Relaxed structures: CdSnPBi

In CdSnPBi, one Sn atom in 7 was replaced by Ga or In. All runs used one cell of 28 atoms, in which the atoms and the lattice relaxed.

Ga substituting for Sn in CdSnPBi (R3m), 1 in 7, relaxed in PBE (VASP):
{"group": "R3", "cell": {"a": 11.762, "c": 22.382}, "sites": [["Bi", "3a", 0, 0, 0.621], ["Bi", "9b", 0.0498, 0.8102, 0.288], ["Bi", "9b", 0.1571, 0.4463, 0.6239], ["Cd", "3a", 0, 0, 0.4776], ["Cd", "9b", 0.0464, 0.8104, 0.1452], ["Cd", "9b", 0.1423, 0.4277, 0.4816], ["Ga", "3a", 0, 0, 0.0241], ["P", "3a", 0, 0, 0.1279], ["P", "9b", 0.0477, 0.8099, 0.7967], ["P", "9b", 0.143, 0.4279, 0.1297], ["Sn", "9b", 0.0523, 0.8111, 0.6842], ["Sn", "9b", 0.1408, 0.4239, 0.0172]]}

In substituting for Sn in CdSnPBi (R3m), 1 in 7, relaxed in PBE (VASP):
{"group": "R3", "cell": {"a": 11.798, "c": 22.539}, "sites": [["Bi", "3a", 0, 0, 0.6216], ["Bi", "9b", 0.0486, 0.8089, 0.2885], ["Bi", "9b", 0.1482, 0.4339, 0.6216], ["Cd", "3a", 0, 0, 0.4771], ["Cd", "9b", 0.0468, 0.8094, 0.1462], ["Cd", "9b", 0.142, 0.4271, 0.4802], ["In", "3a", 0, 0, 0.0242], ["P", "3a", 0, 0, 0.1359], ["P", "9b", 0.0479, 0.8102, 0.7966], ["P", "9b", 0.1433, 0.4281, 0.1287], ["Sn", "9b", 0.0501, 0.8109, 0.6848], ["Sn", "9b", 0.1411, 0.4256, 0.017]]}
